Relaxed structures: TiSiO4

In TiSiO4, one O atom in 24 (site 2 of 6) was replaced by N, F or Cl. All runs used one cell of 36 atoms, in which the atoms and the lattice relaxed.

N substituting for O (site 2 of 6) in TiSiO4 (P2), 1 in 24, spin-polarized, relaxed in PBEsol:
36
Lattice="-5.843 -5.3421 -0.0018 5.8155 -5.3122 0.0097 0.023 5.3205 9.286" pbc="T T T"
Si -0.03 -7.826 0.006
Si 0.03 -2.551 0.008
O 1.22 -3.509 0.578
O 1.138 -8.759 0.658
O -0.664 -6.841 1.13
O -0.591 -1.636 1.195
O -2.983 -5.676 1.758
O 2.95 -5.679 1.788
Ti 2.118 -4.089 2.042
Ti -3.779 -4.082 2.082
Si -1.839 -6.728 2.249
Si -1.775 -1.461 2.294
O -2.513 -2.891 2.544
O 3.34 -2.849 2.495
O 0.97 -4.23 3.409
O 0.938 1.099 3.478
O -1.182 -6.195 3.639
O -1.111 -0.959 3.69
Ti -0.004 -5.209 4.585
Ti 0.004 0.086 4.646
O 1.142 -0.903 5.626
O 1.05 -6.151 5.699
N -0.934 -4.136 5.822
O -0.962 1.089 5.792
O -3.364 -2.834 6.738
O 2.519 -2.838 6.799
Si -4.043 -1.381 7.044
Si 1.797 -1.397 7.031
Ti -2.057 1.251 7.21
Ti -2.143 -4.047 7.264
O -2.896 -0.329 7.515
O 2.892 -0.31 7.541
O 0.612 -1.553 8.135
O 0.666 3.798 8.193
O -1.11 1.841 8.632
O -1.165 -3.477 8.678

F substituting for O (site 2 of 6) in TiSiO4 (P2), 1 in 24, spin-polarized, relaxed in PBEsol:
36
Lattice="-5.8778 -5.3755 -0.0533 5.813 -5.3046 0.0108 0.0835 5.3768 9.2845" pbc="T T T"
Si -0.075 -7.849 0.002
O 1.29 -3.487 0.452
O 1.129 -8.754 0.62
O -0.69 -6.861 1.13
O -0.548 -1.682 1.171
O 3.024 -5.64 1.717
O -2.983 -5.655 1.761
Ti 2.134 -4.07 1.964
Ti -3.782 -4.061 2.056
Si -1.87 -6.743 2.247
Si -1.743 -1.454 2.249
O -2.523 -2.861 2.515
O 3.314 -2.816 2.52
O 0.936 -4.268 3.283
O 0.953 1.153 3.489
O -1.199 -6.241 3.645
O -1.073 -0.957 3.648
Ti 0.02 -5.229 4.506
Ti 0.009 0.106 4.619
O 1.192 -6.065 5.606
O 1.146 -0.902 5.592
F -0.998 -4.25 5.833
O -0.968 1.08 5.777
O -3.3 -2.775 6.715
O 2.541 -2.793 6.81
Si 1.783 -1.37 7.012
Si -4 -1.331 6.981
Ti -2.033 1.276 7.215
Ti -2.174 -4.047 7.336
O 2.847 -0.256 7.542
O -2.882 -0.287 7.553
O 0.572 -1.536 8.085
O 0.659 3.873 8.105
O -1.043 1.869 8.607
O -1.151 -3.468 8.704
Si 0.131 2.818 9.228

Cl substituting for O (site 2 of 6) in TiSiO4 (P2), 1 in 24, spin-polarized, relaxed in PBEsol:
36
Lattice="-5.8658 -5.3435 -0.0064 5.8996 -5.3803 0.0402 0.0196 5.3327 9.2739" pbc="T T T"
Si 0.014 -2.655 0.093
O 1.079 -3.787 0.573
O 1.156 -8.827 0.783
O -0.756 -6.974 1.079
O -0.472 -1.791 1.378
O 3.262 -5.611 1.568
O -2.842 -5.52 1.865
Ti 2.137 -4.239 1.977
Si -1.878 -6.779 2.241
Ti -3.776 -3.998 2.169
Si -1.744 -1.357 2.283
O 3.114 -2.787 2.411
O -2.654 -2.67 2.593
O 1.175 -4.737 3.398
O 1.011 1.132 3.602
O -1.132 -6.48 3.664
O -1.17 -0.768 3.689
Ti 0.065 -5.52 4.601
Ti -0.007 0.144 4.716
Cl -0.902 -3.481 5.207
O 1.05 -0.951 5.687
O 1.03 -6.361 5.87
O -0.955 1.147 5.877
O 2.506 -2.912 6.76
O -3.328 -2.877 6.903
Si 1.854 -1.44 7.017
Ti -2.019 -4.096 7.162
Si -4.05 -1.442 7.156
Ti -2.133 1.288 7.229
O 3.043 -0.375 7.339
O -2.932 -0.313 7.529
O 0.811 -1.54 8.264
O 0.74 3.743 8.367
O -0.935 -3.556 8.485
O -1.244 1.947 8.66
Si 0.08 -2.56 9.297
